Relaxed structures: Sn2Pt2S3Se5

Sheets with different numbers of (100) layers were taken from layered Sn2Pt2S3Se5, stacked as in the bulk. Indices refer to the conventional cell of the ordered crystal (Pm). Each sheet stands free in vacuum, and its atoms and in-plane lattice relaxed.

A sheet of Sn2Pt2S3Se5 (Pm), 1 layer, relaxed in rVV10:
12
Lattice="3.7723 0 0 0 12.9643 0 0 0 16.1852" pbc="T T F"
Se 0 8.618 6.419
Se 0 2.167 6.739
S 1.886 5.222 6.764
S 1.886 12.053 6.758
Pt 1.886 3.222 8.126
Sn 0 6.471 8.11
Sn 1.886 9.782 8.072
Pt 0 12.946 8.061
Se 1.886 1.039 9.421
S 0 10.974 9.454
Se 0 4.138 9.585
Se 1.886 7.636 9.76

A sheet of Sn2Pt2S3Se5 (Pm), 2 layers, relaxed in rVV10:
24
Lattice="3.7848 0 0 0 13.0128 0 0 0 21.8698" pbc="T T F"
Se 0 8.712 6.357
S 1.892 5.196 6.64
Se 0 2.15 6.725
S 1.892 12.115 6.789
Sn 0 6.487 7.941
Pt 1.892 3.239 8.081
Sn 1.892 9.825 8.061
Pt 0 13.004 8.091
Se 1.892 1.081 9.427
Se 0 4.205 9.5
S 0 11.011 9.466
Se 1.892 7.598 9.622
Se 0 8.826 12.235
Se 0 2.244 12.421
S 1.892 5.367 12.447
S 1.892 12.173 12.519
Pt 0 0.088 13.792
Pt 1.892 3.339 13.782
Sn 0 6.612 13.819
Sn 1.892 9.942 13.909
Se 1.892 1.177 15.118
Se 0 4.249 15.241
S 0 11.167 15.257
Se 1.892 7.726 15.514
